Computed properties of TiNi2Si2 (I4/mmm)

This crystal was modelled from ZrNi2Si2 (I4/mmm) by replacing Zr by Ti.

How was it computed?
The geometry is from r2SCAN (our DFT code, 500 eV cutoff) under symmetry constraints. Values from the hybrid HSE06 (our DFT code) and PBEsol (our DFT code) follow a separate relaxation.

Computing times, on virtual CPUs of a shared AMD EPYC server
Method | k-points | One run
r2SCAN (our DFT code) | 11×11×11 | 44 s on 1 CPU
r2SCAN (VASP) | 11×11×11 | not given
PBEsol (our DFT code) | 11×11×11 | 27 s on 1 CPU
r2SCAN+SOC (VASP) | 11×11×11 | not given
r2SCAN (our DFT code, second run) | 11×11×11 | 26 s on 1 CPU
HSE06 (our DFT code) | 9×9×9 | 43 s on 4 CPUs
HISS (our DFT code) | 9×9×9 | 38 s on 4 CPUs
RPA@r2SCAN (VASP) | n/a | not given
One run is the wall time to compute the 5-atom cell from scratch, at fixed geometry with those k-points, plus any analysis of its bands, orbitals and charges, which differs between methods. The RPA's time for a cell covers about twenty starts of its program, on the primitive cell and several k-meshes, which count as one run.

The properties listed below are for a state with no moment on Ni. HSE06 tends to make a metal's bands too wide and its moments too large, so a GGA is often nearer to measurement. The density of states is a broadened average over interpolated bands, and can be 20% or more from the value at the Fermi level itself.

Where are the atoms?
The crystal is tetragonal (I4/mmm). Its primitive cell in extended XYZ format, in Å:
5
Lattice="0 -3.5898 0 -3.5898 0 0 1.7949 -1.7949 -4.939" pbc="T T T"
Si -1.795 -1.795 -1.131
Si 0 -3.59 -3.808
Ni -1.795 -3.59 -2.47
Ni 0 -1.795 -2.47
Ti 0 0 0

What does the calculation predict?
Property | Method and value
Formation energy (eV/atom) | r2SCAN gives −0.649, HSE06 gives −0.660, PBEsol gives −0.707
Volume per atom (Å³) | r2SCAN gives 12.73, HSE06 gives 12.64, PBEsol gives 12.62
Bulk modulus (GPa) | HSE06 gives 183, PBEsol gives 181
Density of states at E_F (states/eV per atom) | r2SCAN gives 0.73, HSE06 gives 0.51, PBEsol gives 0.77
Shear modulus (GPa) | HSE06 gives 62, PBEsol gives 68
Debye temperature from elasticity (K) | HSE06 gives 470, PBEsol gives 490

It has no band gap in r2SCAN, and the states at the Fermi level are mainly Ni d and Ti d. It has none in HSE06 or HISS either. BLYP in the program VASP disagrees on the volume per atom, giving 13.65 Å³.

What is known of its stability?
At 0 K, r2SCAN finds no imaginary vibration at the zone centre. The RPA's numerical error is about 5 meV per atom in a crystal with a clear gap and 15 in one without, or at times three times that, so it doesn't resolve smaller differences. Its formation energies count from magnetic elements whose own energies can be 0.1 to 0.2 eV per atom off. In RPA@r2SCAN (VASP), at the r2SCAN geometry, this crystal's formation energy from the elements is −0.537 eV/atom.